Relaxed structures from a DFT study of O on C's site in C (Fd-3m)

They can include metastable forms and reference structures, such as a clean host or a free molecule. Learned potentials proposed many of the starting structures, and made any amorphous part.

A periodic cell (C127O, charge -2), relaxed in r2SCAN:
128
Lattice="7.1195 -7.1195 0 7.1195 0 7.1195 0 -7.1195 7.1195" pbc="T T T"
C 6.545 -5.795 1.321
C 4.891 -3.999 1.328
C 3.147 -2.242 1.325
C 1.522 -0.59 1.482
C 7.616 -8.449 2.222
C 5.746 -6.679 2.239
C 4.003 -4.893 2.225
C 2.233 -3.113 2.224
C 6.685 -7.561 3.1
C 4.891 -5.789 3.118
C 8.463 -5.8 3.09
C 3.116 -4.006 3.112
C 6.681 -4.02 3.097
C 1.331 -2.232 3.123
C 4.907 -2.225 3.118
C 3.144 -0.435 3.133
C 7.579 -10.233 4.004
C 5.796 -8.455 3.998
C 9.351 -8.453 4.005
C 4.02 -6.671 3.995
C 7.569 -6.674 3.991
C 2.232 -4.895 4.006
C 5.79 -4.896 4.001
C 4.009 -3.116 4.005
C 6.686 -9.347 4.891
C 4.906 -7.566 4.889
C 8.46 -7.564 4.89
C 3.146 -5.795 4.876
C 6.683 -5.786 4.889
C 10.234 -5.784 4.888
C 1.332 -3.994 4.888
C 4.909 -4.001 4.895
C 8.461 -4.001 4.892
C 3.118 -2.222 4.895
C 6.683 -2.208 4.911
C 4.886 -0.438 4.889
C 7.617 -12.016 5.786
C 5.796 -10.239 5.786
C 9.356 -10.234 5.787
C 7.572 -8.456 5.782
C 11.122 -8.455 5.785
C 4.012 -8.448 5.79
C 5.791 -6.674 5.782
C 9.342 -6.674 5.78
C 2.251 -6.638 5.788
C 4.021 -4.891 5.782
C 7.569 -4.892 5.781
C 5.791 -3.108 5.789
C 1.526 -5.633 6.526
C 6.687 -11.139 6.675
C 4.906 -9.348 6.673
C 8.46 -9.349 6.673
C 3.123 -7.561 6.68
C 6.683 -7.566 6.671
C 10.229 -7.565 6.673
C 4.909 -5.782 6.673
C 8.458 -5.782 6.673
C 11.987 -5.775 6.664
C 3.148 -3.985 6.687
C 6.685 -3.999 6.676
C 10.235 -3.998 6.675
C 4.891 -2.228 6.682
C 8.465 -2.199 6.69
C 6.544 -0.433 6.686
C 9.37 -12.015 7.529
O 7.124 -13.785 7.557
C 5.747 -11.996 7.559
C 4.018 -10.242 7.567
C 7.569 -10.245 7.565
C 11.139 -10.223 7.564
C 2.249 -8.451 7.602
C 5.793 -8.455 7.564
C 9.342 -8.459 7.563
C 12.871 -8.471 7.571
C 4.013 -6.673 7.563
C 7.566 -6.674 7.563
C 11.105 -6.672 7.563
C 5.793 -4.891 7.565
C 9.341 -4.888 7.564
C 7.572 -3.102 7.563
C 8.463 -11.148 8.438
C 3.123 -5.787 8.448
C 6.684 -9.348 8.454
C 10.235 -9.348 8.454
C 4.908 -7.564 8.454
C 8.458 -7.566 8.454
C 11.987 -7.573 8.46
C 6.684 -5.781 8.457
C 10.228 -5.782 8.455
C 4.906 -4 8.457
C 8.461 -4 8.456
C 6.689 -2.211 8.453
C 9.37 -13.827 9.342
C 7.568 -12.056 9.3
C 11.13 -12.019 9.339
C 5.789 -10.237 9.341
C 9.341 -10.244 9.339
C 12.915 -10.227 9.344
C 4.022 -8.456 9.347
C 7.569 -8.455 9.347
C 5.792 -6.673 9.345
C 9.341 -6.674 9.348
C 7.572 -4.891 9.347
C 11.111 -8.459 9.35
C 10.24 -11.127 10.23
C 8.461 -9.345 10.236
C 12.017 -9.345 10.235
C 6.684 -7.561 10.239
C 10.236 -7.561 10.24
C 4.906 -5.781 10.238
C 8.46 -5.782 10.238
C 6.685 -4 10.238
C 11.136 -13.794 11.13
C 9.341 -12.017 11.113
C 12.915 -12.013 11.13
C 7.569 -10.233 11.122
C 11.123 -10.233 11.126
C 5.79 -8.45 11.13
C 9.341 -8.447 11.134
C 7.571 -6.674 11.137
C 12.019 -11.122 12.014
C 10.239 -9.337 12.019
C 8.464 -7.547 12.039
C 6.686 -5.785 12.028
C 12.866 -13.791 12.885
C 11.109 -12.007 12.897
C 9.342 -10.224 12.908
C 7.568 -8.41 12.948

A periodic cell (C279O, charge +2), relaxed in r2SCAN:
280
Lattice="0 -7.1195 10.6792 -7.1195 -10.6792 0 10.6792 0 -7.1195" pbc="T T T"
O 4.012 -10.235 -6.66
C 9.339 -1.341 -6.67
C 4.892 -7.557 -5.787
C 6.675 -5.783 -5.785
C 8.454 -4.005 -5.785
C 8.448 -0.441 -5.789
C 3.041 -9.268 -5.705
C 2.221 -10.24 -4.889
C 4.011 -8.449 -4.888
C 5.787 -6.672 -4.893
C 7.565 -4.894 -4.893
C 5.785 -3.115 -4.894
C 9.344 -3.116 -4.893
C 7.564 -1.336 -4.894
C 3.117 -11.121 -3.998
C 1.325 -9.334 -3.995
C 4.892 -9.346 -3.998
C 3.105 -7.554 -3.994
C 6.675 -7.563 -4.005
C 4.894 -5.783 -4.004
C 6.675 -4.004 -4.005
C 4.894 -2.224 -4.005
C 8.454 -2.225 -4.005
C 6.674 -0.444 -4.004
C 2.224 -12.016 -3.113
C 0.444 -10.236 -3.112
C 4.005 -10.234 -3.108
C 2.222 -8.451 -3.108
C 5.787 -8.452 -3.113
C 0.445 -6.673 -3.113
C 4.007 -6.671 -3.112
C 7.565 -6.674 -3.114
C 2.226 -4.893 -3.114
C 5.786 -4.894 -3.115
C 4.006 -3.115 -3.115
C 7.565 -3.115 -3.115
C 5.785 -1.336 -3.115
C 3.116 -12.905 -2.224
C -2.223 -11.123 -2.225
C 1.335 -11.123 -2.224
C 4.896 -11.125 -2.221
C -0.445 -9.342 -2.223
C 3.113 -9.342 -2.22
C 1.332 -7.561 -2.22
C 4.893 -7.564 -2.224
C -0.446 -5.784 -2.224
C 3.114 -5.782 -2.223
C 6.674 -5.784 -2.225
C 1.334 -4.004 -2.225
C 4.895 -4.004 -2.225
C 8.454 -4.004 -2.226
C 3.115 -2.225 -2.225
C 6.675 -2.224 -2.225
C 2.224 -13.794 -1.335
C 0.446 -12.015 -1.334
C 4.004 -12.014 -1.334
C -1.333 -10.235 -1.335
C 2.224 -10.234 -1.333
C 5.785 -10.233 -1.334
C -3.108 -8.452 -1.337
C 0.445 -8.454 -1.333
C 4.005 -8.453 -1.333
C 7.564 -8.454 -1.337
C -1.333 -6.674 -1.334
C 2.226 -6.673 -1.333
C 5.785 -6.674 -1.336
C 0.446 -4.896 -1.335
C 4.006 -4.894 -1.334
C 7.565 -4.894 -1.336
C 2.227 -3.116 -1.336
C 5.786 -3.115 -1.335
C 4.008 -1.336 -1.337
C -3.995 -7.555 -0.455
C 3.116 -14.684 -0.446
C 1.335 -12.904 -0.444
C 4.896 -12.903 -0.446
C -3.998 -11.121 -0.443
C -0.443 -11.124 -0.445
C 3.114 -11.124 -0.444
C -2.22 -9.342 -0.445
C 1.335 -9.344 -0.443
C 4.892 -9.344 -0.445
C -0.444 -7.563 -0.444
C 3.114 -7.564 -0.443
C 6.672 -7.566 -0.447
C -2.224 -5.784 -0.446
C 1.335 -5.784 -0.444
C 4.894 -5.785 -0.444
C 8.454 -5.785 -0.446
C -0.447 -4.008 -0.447
C 3.115 -4.005 -0.444
C 6.675 -4.005 -0.445
C 1.331 -2.231 -0.442
C 4.896 -2.225 -0.444
C 0.446 -13.794 0.445
C 4.003 -13.793 0.444
C -1.332 -12.015 0.445
C 2.224 -12.014 0.445
C 5.784 -12.013 0.445
C -3.108 -10.234 0.445
C 0.446 -10.234 0.445
C 4.004 -10.234 0.445
C -1.332 -8.453 0.446
C 2.225 -8.454 0.446
C 5.782 -8.454 0.444
C -3.112 -6.673 0.447
C 0.446 -6.675 0.446
C 4.005 -6.675 0.445
C 7.562 -6.674 0.442
C -1.335 -4.896 0.446
C 2.227 -4.896 0.445
C 5.785 -4.894 0.444
C 9.344 -4.894 0.444
C 0.446 -3.121 0.445
C 4.007 -3.116 0.443
C 2.228 -1.337 0.437
C -4.889 -8.449 0.451
C 1.335 -14.684 1.335
C -3.998 -12.911 1.344
C -0.443 -12.904 1.335
C 3.115 -12.903 1.335
C -2.22 -11.125 1.336
C 1.335 -11.123 1.335
C 4.893 -11.123 1.334
C -3.997 -9.346 1.333
C -0.443 -9.344 1.335
C 3.114 -9.344 1.335
C 6.668 -9.348 1.331
C -2.223 -7.563 1.335
C 1.335 -7.564 1.336
C 4.893 -7.565 1.334
C 8.443 -7.577 1.324
C -0.445 -5.785 1.335
C 3.115 -5.786 1.336
C 6.674 -5.786 1.335
C 10.238 -5.789 1.329
C 1.336 -4.009 1.336
C 4.895 -4.006 1.336
C -0.442 -2.231 1.331
C -5.718 -11.189 1.402
C 3.999 -15.571 2.223
C -1.333 -13.795 2.224
C 2.225 -13.793 2.224
C -6.681 -12.017 2.228
C -3.108 -12.016 2.227
C 0.447 -12.014 2.224
C 4.004 -12.013 2.224
C -4.89 -10.227 2.229
C -1.332 -10.234 2.225
C 2.225 -10.234 2.225
C 5.782 -10.235 2.225
C -3.112 -8.452 2.226
C 0.446 -8.454 2.225
C 4.004 -8.455 2.225
C 7.557 -8.459 2.221
C -1.333 -6.674 2.226
C 2.226 -6.675 2.225
C 5.783 -6.675 2.223
C 9.341 -6.671 2.221
C 0.445 -4.897 2.226
C 4.006 -4.896 2.224
C 7.565 -4.894 2.223
C 2.228 -3.12 2.227
C 1.33 -16.468 3.119
C -0.445 -14.685 3.116
C 3.118 -14.678 3.118
C -5.776 -12.912 3.122
C -2.221 -12.907 3.117
C 1.335 -12.903 3.116
C 4.895 -12.9 3.113
C -3.997 -11.133 3.122
C -0.443 -11.124 3.115
C 3.114 -11.123 3.115
C 6.672 -11.125 3.113
C 8.442 -9.355 3.103
C -2.223 -9.345 3.115
C 1.335 -9.344 3.115
C 4.893 -9.344 3.114
C -0.444 -7.564 3.114
C 3.114 -7.565 3.115
C 6.669 -7.566 3.113
C -2.225 -5.785 3.114
C 1.335 -5.786 3.115
C 4.894 -5.786 3.115
C -0.444 -4.006 3.115
C 3.117 -4.009 3.117
C -1.335 -15.574 4.004
C 2.223 -15.571 3.999
C -3.113 -13.796 4.005
C 0.445 -13.792 4.003
C 4.005 -13.787 4.006
C -4.892 -12.016 4.01
C -1.333 -12.014 4.004
C 2.225 -12.012 4.005
C 5.785 -12.013 4.006
C -3.113 -10.233 4.005
C 0.446 -10.234 4.004
C 4.005 -10.234 4.005
C 7.562 -10.237 4.006
C -1.334 -8.454 4.004
C 2.226 -8.455 4.004
C 5.783 -8.456 4.005
C 0.446 -6.675 4.004
C 4.005 -6.676 4.004
C 7.558 -6.675 4.005
C -1.335 -4.895 4.005
C 2.225 -4.897 4.005
C 0.444 -3.116 4.006
C -0.449 -16.462 4.896
C -2.224 -14.685 4.895
C 1.326 -14.675 4.906
C -4.002 -12.906 4.897
C -0.446 -12.903 4.896
C 3.113 -12.899 4.896
C -2.224 -11.125 4.895
C 1.335 -11.122 4.895
C 4.894 -11.123 4.895
C -4.006 -9.345 4.895
C -0.445 -9.344 4.893
C 3.115 -9.344 4.894
C 6.673 -9.344 4.894
C -2.225 -7.565 4.893
C 1.335 -7.565 4.893
C 4.894 -7.564 4.894
C -0.445 -5.785 4.893
C 3.115 -5.785 4.894
C 1.336 -4.006 4.894
C -3.114 -15.575 5.783
C 0.44 -15.571 5.788
C -4.894 -13.794 5.784
C -1.335 -13.794 5.784
C 2.223 -13.787 5.788
C -3.114 -12.014 5.785
C 0.446 -12.013 5.784
C 4.006 -12.012 5.786
C -1.334 -10.234 5.782
C 2.226 -10.233 5.784
C 0.446 -8.455 5.783
C 4.005 -8.455 5.784
C -1.335 -6.674 5.782
C 2.226 -6.676 5.783
C 5.784 -6.676 5.785
C 0.445 -4.895 5.783
C -2.224 -16.462 6.674
C -4.002 -14.682 6.671
C -0.449 -14.681 6.678
C -2.225 -12.904 6.674
C 1.332 -12.899 6.678
C -4.006 -11.125 6.673
C -0.447 -11.125 6.673
C 3.114 -11.122 6.675
C -2.229 -9.347 6.669
C 1.334 -9.344 6.674
C -0.447 -7.566 6.669
C 3.115 -7.564 6.673
C 1.337 -5.784 6.67
C -3.113 -17.356 7.563
C -4.891 -15.572 7.558
C -1.334 -15.574 7.565
C -3.114 -13.793 7.563
C -1.334 -12.015 7.563
C -3.116 -10.235 7.563
C 0.447 -10.236 7.562
C -1.338 -8.458 7.557
C 2.227 -8.456 7.563
C 0.446 -6.675 7.558
C -3.996 -16.453 8.445
C -5.774 -14.676 8.446
C -0.457 -9.355 8.443
C 1.331 -7.561 8.448
C -2.221 -14.681 8.453
C -4.003 -12.901 8.451
C -2.229 -11.128 8.451
C -4.89 -17.36 9.341
C -4.892 -13.788 9.342
C -3.115 -12.014 9.345
C -1.338 -10.241 9.341
C 0.45 -8.46 9.339
C -0.531 -7.652 10.149
C -5.706 -16.387 10.161

A periodic cell (C279O, atomic moments summing to 1.3 μB), relaxed in r2SCAN:
280
Lattice="0 -7.1195 10.6792 -7.1195 -10.6792 0 10.6792 0 -7.1195" pbc="T T T"
C 9.322 -1.346 -6.691
C 4.893 -7.568 -5.784
C 6.677 -5.784 -5.783
C 8.456 -4.003 -5.786
C 8.45 -0.44 -5.79
C 2.948 -9.189 -5.63
C 2.204 -10.218 -4.884
C 3.986 -8.439 -4.88
C 5.785 -6.676 -4.893
C 7.568 -4.893 -4.894
C 5.785 -3.116 -4.894
C 9.349 -3.106 -4.9
C 7.565 -1.333 -4.898
C 3.117 -11.108 -4.018
C 1.31 -9.343 -3.983
C 4.893 -9.343 -4.009
C 6.677 -7.563 -4.004
C 3.116 -7.542 -3.983
C 4.895 -5.782 -4.002
C 6.677 -4.004 -4.004
C 4.896 -2.226 -4.004
C 8.458 -2.22 -4.009
C 6.673 -0.445 -4.005
C 2.23 -12.009 -3.123
C 0.435 -10.233 -3.104
C 4.006 -10.231 -3.119
C 5.784 -8.453 -3.117
C 2.22 -8.449 -3.107
C 0.443 -6.673 -3.113
C 4.003 -6.664 -3.103
C 7.567 -6.673 -3.115
C 2.225 -4.891 -3.113
C 5.787 -4.894 -3.114
C 4.006 -3.115 -3.114
C 7.57 -3.113 -3.117
C 5.789 -1.337 -3.116
C 3.118 -12.9 -2.229
C -2.217 -11.126 -2.227
C 1.338 -11.122 -2.226
C 4.895 -11.122 -2.227
C -0.447 -9.343 -2.219
C 3.115 -9.342 -2.225
C 1.334 -7.561 -2.22
C 4.894 -7.562 -2.224
C -0.445 -5.784 -2.224
C 3.115 -5.778 -2.22
C 6.678 -5.783 -2.225
C 1.335 -4.004 -2.226
C 4.898 -4.003 -2.225
C 8.459 -4.003 -2.226
C 3.118 -2.224 -2.225
C 6.68 -2.225 -2.226
C 2.23 -13.795 -1.335
C 0.451 -12.015 -1.336
C 4.006 -12.015 -1.335
C -1.33 -10.235 -1.333
C 2.227 -10.234 -1.335
C 5.784 -10.234 -1.336
C -3.103 -8.453 -1.335
C 0.446 -8.452 -1.331
C 4.003 -8.454 -1.335
C 7.563 -8.454 -1.338
C -1.332 -6.673 -1.334
C 2.225 -6.672 -1.331
C 5.783 -6.674 -1.338
C 0.445 -4.893 -1.335
C 4.007 -4.892 -1.334
C 7.57 -4.895 -1.335
C 2.225 -3.111 -1.335
C 5.792 -3.117 -1.335
C 4.019 -1.339 -1.338
C -3.978 -11.13 -0.45
C 6.668 -7.564 -0.451
C 3.118 -14.688 -0.441
C 1.34 -12.906 -0.445
C 4.896 -12.908 -0.442
C -0.438 -11.125 -0.445
C 3.117 -11.126 -0.445
C -2.214 -9.343 -0.444
C 1.337 -9.344 -0.444
C 4.893 -9.344 -0.447
C -3.987 -7.555 -0.443
C -0.442 -7.562 -0.443
C 3.115 -7.563 -0.444
C -2.221 -5.781 -0.444
C 1.337 -5.781 -0.444
C 4.895 -5.784 -0.444
C 8.457 -5.787 -0.444
C -0.445 -4.003 -0.447
C 3.118 -4.004 -0.445
C 6.68 -4.006 -0.444
C 1.334 -2.221 -0.445
C 4.905 -2.228 -0.447
C 0.452 -13.797 0.446
C -1.325 -12.016 0.444
C 2.229 -12.018 0.446
C 5.784 -12.016 0.445
O -6.348 -10.235 0.445
C -3.096 -10.234 0.446
C 0.451 -10.235 0.446
C 4.005 -10.236 0.445
C -1.327 -8.452 0.447
C 2.226 -8.454 0.446
C 5.78 -8.456 0.442
C -3.105 -6.669 0.447
C 0.448 -6.672 0.446
C 4.004 -6.674 0.445
C 7.552 -6.676 0.434
C -1.332 -4.892 0.444
C 2.226 -4.892 0.445
C 5.787 -4.895 0.445
C 0.446 -3.109 0.442
C 4.015 -3.119 0.444
C 2.262 -1.349 0.441
C 4.007 -13.803 0.452
C -4.858 -8.44 0.45
C 9.349 -4.9 0.452
C 1.338 -14.69 1.339
C -3.985 -12.913 1.333
C -0.439 -12.906 1.335
C 3.117 -12.911 1.339
C -5.678 -11.122 1.334
C -2.212 -11.125 1.336
C 1.339 -11.126 1.335
C 4.893 -11.128 1.335
C -3.977 -9.338 1.341
C -0.439 -9.344 1.336
C 3.116 -9.345 1.335
C 6.667 -9.348 1.332
C -2.215 -7.56 1.338
C 1.337 -7.563 1.336
C 4.893 -7.565 1.334
C 8.428 -7.565 1.312
C -0.441 -5.78 1.335
C 3.115 -5.783 1.335
C 6.671 -5.786 1.333
C 10.236 -5.801 1.348
C 1.336 -4 1.333
C 4.899 -4.007 1.334
C -0.443 -2.211 1.319
C -1.332 -13.795 2.224
C 2.23 -13.803 2.23
C -6.67 -11.981 2.192
C -3.102 -12.015 2.226
C 0.45 -12.017 2.225
C 4.005 -12.019 2.227
C -4.858 -10.229 2.24
C -1.327 -10.233 2.227
C 2.227 -10.236 2.225
C 5.78 -10.239 2.224
C 0.449 -8.453 2.226
C 4.004 -8.456 2.225
C 7.551 -8.46 2.219
C -3.101 -8.45 2.23
C -1.328 -6.67 2.226
C 2.226 -6.673 2.225
C 5.782 -6.676 2.224
C 9.322 -6.691 2.214
C 0.448 -4.89 2.224
C 4.005 -4.894 2.225
C 7.564 -4.898 2.227
C 2.229 -3.112 2.221
C 4.009 -15.608 2.258
C 1.33 -16.47 3.12
C -0.448 -14.683 3.115
C 3.117 -14.698 3.131
C -5.779 -12.889 3.101
C -2.221 -12.905 3.116
C 1.337 -12.906 3.117
C 4.894 -12.909 3.118
C -3.986 -11.122 3.125
C -0.439 -11.124 3.115
C 3.115 -11.126 3.116
C 6.668 -11.131 3.115
C 8.428 -9.366 3.113
C -2.215 -9.341 3.118
C 1.338 -9.344 3.115
C 4.892 -9.347 3.115
C -0.44 -7.562 3.116
C 3.115 -7.564 3.115
C 6.669 -7.566 3.113
C -2.221 -5.782 3.115
C 1.337 -5.782 3.115
C 4.893 -5.784 3.114
C -0.442 -3.998 3.111
C 3.115 -4.002 3.114
C -1.337 -15.574 4.005
C 2.203 -15.563 4.02
C -3.114 -13.794 4.004
C 0.433 -13.784 4.006
C 4.006 -13.799 4.008
C -4.891 -12.009 4.003
C -1.334 -12.012 4.005
C 2.226 -12.016 4.006
C 5.782 -12.018 4.005
C -3.105 -10.233 4.01
C 0.448 -10.234 4.005
C 4.004 -10.236 4.006
C 7.552 -10.245 4.003
C -1.329 -8.452 4.007
C 2.226 -8.454 4.005
C 5.781 -8.456 4.004
C 0.448 -6.673 4.005
C 4.004 -6.675 4.005
C 7.559 -6.675 4.004
C -1.331 -4.891 4.004
C 2.226 -4.893 4.004
C 0.448 -3.106 3.997
C -0.45 -16.463 4.895
C -2.227 -14.684 4.895
C 1.309 -14.663 4.895
C -4.005 -12.903 4.893
C -0.45 -12.899 4.895
C 3.115 -12.905 4.897
C -2.222 -11.123 4.896
C 1.336 -11.125 4.894
C 4.894 -11.126 4.896
C -4.004 -9.343 4.893
C -0.441 -9.344 4.895
C 3.115 -9.345 4.895
C 6.671 -9.346 4.894
C -2.223 -7.563 4.894
C 1.337 -7.564 4.895
C 4.893 -7.565 4.895
C -0.442 -5.783 4.895
C 3.115 -5.784 4.895
C 1.337 -4.001 4.892
C -3.115 -15.574 5.785
C 0.433 -15.569 5.789
C -4.893 -13.794 5.785
C -1.338 -13.792 5.785
C 2.22 -13.786 5.789
C -3.117 -12.014 5.784
C 0.443 -12.013 5.784
C 4.005 -12.014 5.786
C -1.334 -10.235 5.782
C 2.225 -10.235 5.785
C 0.446 -8.454 5.785
C 4.005 -8.456 5.785
C -1.333 -6.675 5.785
C 2.226 -6.675 5.786
C 5.783 -6.675 5.784
C 0.447 -4.894 5.785
C -2.223 -16.464 6.673
C -4.005 -14.684 6.676
C -0.451 -14.682 6.677
C -2.227 -12.903 6.673
C 1.333 -12.901 6.677
C -4.006 -11.125 6.673
C -0.446 -11.128 6.669
C 3.116 -11.123 6.675
C -2.228 -9.346 6.67
C 1.335 -9.346 6.673
C -0.445 -7.566 6.675
C 3.116 -7.565 6.674
C 1.336 -5.786 6.677
C -3.106 -17.355 7.56
C -4.891 -15.579 7.566
C -1.336 -15.573 7.567
C -3.115 -13.794 7.564
C -1.336 -12.017 7.563
C -3.118 -10.236 7.563
C 0.443 -10.245 7.554
C -1.341 -8.459 7.556
C 2.225 -8.455 7.566
C 0.447 -6.678 7.569
C -3.987 -16.466 8.445
C -0.445 -9.366 8.432
C -5.78 -14.699 8.468
C -2.222 -14.682 8.455
C -4.006 -12.907 8.454
C -2.228 -11.128 8.452
C 1.333 -7.565 8.458
C -4.858 -17.359 9.33
C -4.892 -13.798 9.349
C -3.117 -12.018 9.343
C -1.341 -10.242 9.339
C 0.426 -8.47 9.329
C -0.612 -7.72 10.079
C -5.679 -16.465 10.236
